Orthorhombic TmEr2Mn13B2 from first principles

The starting structure is that of Tm3Ni13B2 (P6/mmm), with the Tm on one of its sites replaced by Er, and Ni replaced by Mn.

Method
VASP relaxed the atoms and the lattice in PBE, with PBE PAW potentials (B, Mn_pv, Er_3, Tm_3), a 520 eV cutoff, Gaussian smearing of 0.1 eV and 6×6×3 k-points along the computed cell's own vectors. The spins are collinear and spin–orbit coupling is left out, so no moment has an orbital part. An atom's moment is the part within a sphere round it, so the atoms' moments needn't add up to the cell's. In a test, such moments on V to Ni lay typically 0.2 to 0.4 μB from measured ordered moments. In a test, a search of spin orders like the one below ended with antiparallel spins for three in four known antiferromagnets, and with parallel ones for seven in eight ferromagnets.

Computing times, on virtual CPUs of a shared server
Method | k-points | Work | Runs | Total CPU time
PBE (VASP) | 6×6×3 | 1 cell of 18 atoms, relaxed | 11 | 8.9 h
A total includes any relaxation, mostly from another method's geometry, and further runs for band edges, spin states, other properties or references, whose cells and meshes can differ.

The 4f electrons of Er are frozen in the core, as in Er³⁺, so no computed moment includes theirs. By Hund's rules the free ion has 9 μB, from spin and orbit together, and a crystal's field can lower that. The 4f electrons of Tm are frozen in the core, as in Tm³⁺, so no computed moment includes theirs. By Hund's rules the free ion has 7 μB, from spin and orbit together, and a crystal's field can lower that. The PBE formation energy is against the pure elements, each relaxed by the same method, and has no fitted corrections. In a test on known compounds, such values lay typically 0.05 eV per atom from measured enthalpies, and over 0.18 in one case of ten. It doesn't show whether the crystal is stable against other compounds.

Structure
The crystal is orthorhombic (Cmmm). Its 18-atom cell in JSON:
{"lattice_angstrom": [[5.0202, 0.0478, 0.0], [-2.4687, 4.3715, 0.0], [0.0, 0.0, 10.8379]], "species": ["B", "B", "Mn", "Mn", "Mn", "Mn", "Mn", "Mn", "Mn", "Mn", "Mn", "Mn", "Mn", "Mn", "Mn", "Er", "Er", "Tm"], "fractional": [[0.6741, 0.3259, 0.0], [0.3259, 0.6741, 0.0], [0.5, 0.5, 0.5], [0.5, 0.0, 0.5], [0.0, 0.5, 0.5], [0.6616, 0.3384, 0.6769], [0.3384, 0.6616, 0.6769], [0.3384, 0.6616, 0.3231], [0.6616, 0.3384, 0.3231], [0.5, 0.5, 0.8623], [0.5, 0.0, 0.8564], [0.0, 0.5, 0.8564], [0.5, 0.5, 0.1377], [0.5, 0.0, 0.1436], [0.0, 0.5, 0.1436], [0.0, 0.0, 0.6718], [0.0, 0.0, 0.3282], [0.0, 0.0, 0.0]]}

Spin moments in μB, without the 4f electrons of Er and Tm, in the same order of atoms:
PBE: 0.00 0.00 0.00 0.01 0.01 1.83 1.83 −1.84 −1.84 1.37 −1.76 −1.76 −1.37 1.76 1.76 0.02 −0.02 0.00

Results
Property | Method and value
Net spin moment of the 18-atom cell, without the 4f electrons of Er and Tm | PBE gives 0.01 μB
Formation energy | PBE gives −0.041 eV/atom
Volume | PBE gives 13.28 Å³ per atom

In PBE the state given has antiparallel spins that cancel, and no gap or one of under 0.1 eV. Its spins started with sizes of 4 μB on some of the Mn. The crystal was first relaxed from a start with parallel spins, and two other patterns of signs were then tried at that geometry. The lower lay 20 meV per atom of Mn below the first state, so it was relaxed in its turn and is the one given. The first had parallel spins, with a net moment of 12.62 μB for this cell. An order that wasn't tried may lie lower. The relaxation kept the symmetry of the atoms and their starting spins. Any distortions of under 0.02 Å were then averaged out. The crystal started in the space group P6/mmm and ended in Cmmm. That change may belong to this one state at 0 K, and need not be seen in a sample.